Crystal record: Rh3Cu4Ni (Cmmm)

Rh3Cu4Ni was built from Ir3Ni5 (Cmmm) by replacing Ir by Rh, then replacing 80% of the Ni by Cu in an ordered pattern.

Method
PBEsol: plane-wave DFT (VASP), gave the structure
SevenNet-l3i5: machine-learned potential, relaxed for itself

Computing times, on virtual CPUs of a shared Intel Xeon server
Method | k-points | One run
PBEsol (VASP) | 8×8×11 | not given
SevenNet-l3i5 | n/a | under 1 s on 1 CPU
PBEsol+DMFT (w2dynamics) | 12×8×8 | 9.9 min on 16 CPUs
One run is the wall time to compute the 8-atom cell from scratch, at fixed geometry with those k-points, plus any analysis of its bands, orbitals and charges, which differs between methods. DMFT's k-points and times are for primitive cells, which can have fewer atoms, and one run covers its bands and all the iterations of its loop.

In a related crystal, the spin moment per atom still moved on a denser k-mesh. The density of states is a broadened average over interpolated bands, and can be 20% or more from the value at the Fermi level itself. The spins were started parallel, and another order may lie lower.

Structure
data_Rh3Cu4Ni
_symmetry_space_group_name_H-M 'Cmmm'
_symmetry_Int_Tables_number 65
_cell_length_a 7.301
_cell_length_b 7.36
_cell_length_c 3.637
_cell_angle_alpha 90
_cell_angle_beta 90
_cell_angle_gamma 90
loop_
_atom_site_label
_atom_site_fract_x
_atom_site_fract_y
_atom_site_fract_z
Ni1 0 0 0
Cu1 0.25 0.25 0
Cu2 0 0.2463 0.5
Rh1 0 0.5 0
Rh2 0.2456 0 0.5

Properties
Property | Method and value
Formation energy (eV/atom) | PBEsol gives 0.137, SevenNet-l3i5 gives 0.087
Spin moment per atom (μB) | PBEsol gives 0.19
Volume per atom (Å³) | PBEsol gives 12.22, SevenNet-l3i5 gives 12.78
Bulk modulus (GPa) | SevenNet-l3i5 gives 174
Density of states within 0.4 eV of E_F (states/eV per atom) | PBEsol gives 1.42

It has no band gap in PBEsol, and the states at the Fermi level are mainly Rh d and Cu d. Dynamical mean-field theory (PBEsol+DMFT in w2dynamics; U = 8.5 eV and J = 0.93 eV on Ni d; U = 4.5 eV and J = 0.67 eV on Rh d) describes the paramagnet at 600 K. Such results depend on U and J. The paramagnet is a Fermi liquid. It has a mass enhancement of 1.4 and no large unscreened d moment.

Stability
At 0 K, SevenNet-l3i5 finds no imaginary vibration in a supercell of 64 atoms. In PBEsol it is unstable against its elements.